Tetragonal Ba3Bi2O6 from first principles

Ba3Bi2O6 was built from Ba3In2O6 (I4/mmm) by replacing In by Bi.

PBEsol: plane-wave DFT (Quantum ESPRESSO), gave the structure
MACE-MPA-0: machine-learned potential, relaxed for itself
rSCAN: meta-GGA DFT (VASP), at the PBEsol geometry

Computing times, on virtual CPUs of a shared server
Method | k-points | One run
PBEsol (Quantum ESPRESSO) | 6×6×6 | 3.1 min on 8 CPUs
rSCAN (VASP) | 6×6×6 | not given
MACE-MPA-0 | n/a | under 1 s on 1 CPU
One run is the wall time to compute the 11-atom cell from scratch, at fixed geometry with those k-points, plus any analysis of its bands, orbitals and charges, which differs between methods.

A machine-learned potential finds that this structure, once disturbed, distorts and gains at least 15 meV per atom. Spin-orbit coupling is left out of the properties listed below, though the crystal holds Bi. In PBEsol, the conduction edge lies off the points of symmetry and was only roughly located, which at times puts the electron mass 10% or more off.

data_Ba3Bi2O6
_symmetry_space_group_name_H-M 'I4/mmm'
_symmetry_Int_Tables_number 139
_cell_length_a 4.555
_cell_length_b 4.555
_cell_length_c 20.226
_cell_angle_alpha 90
_cell_angle_beta 90
_cell_angle_gamma 90
loop_
_atom_site_label
_atom_site_fract_x
_atom_site_fract_y
_atom_site_fract_z
O1 0 0 0.1969
O2 0 0.5 0.0916
Bi1 0 0 0.0926
Ba1 0 0 0.3196
Ba2 0 0 0.5

Bi has 5 O at 2.11 to 2.28 Å.

Property | Method and value
Band gap (eV) | PBEsol gives 0.32, rSCAN gives 0.57
Formation energy (eV/atom) | PBEsol gives −2.033, MACE-MPA-0 gives −2.143
Volume per atom (Å³) | PBEsol gives 19.08, MACE-MPA-0 gives 19.96
Bulk modulus (GPa) | MACE-MPA-0 gives 67
Harmonic-mean electron mass (m_e) | PBEsol gives 0.598
Harmonic-mean hole mass (m_e) | PBEsol gives 0.19

In PBEsol the gap is indirect; the valence edge is mainly O p and Bi s; the conduction edge is mainly O p, Ba d and Bi p.

At 0 K, MACE-MPA-0 finds it unstable, with imaginary vibration in a supercell of 44 atoms (down to 81i cm⁻¹).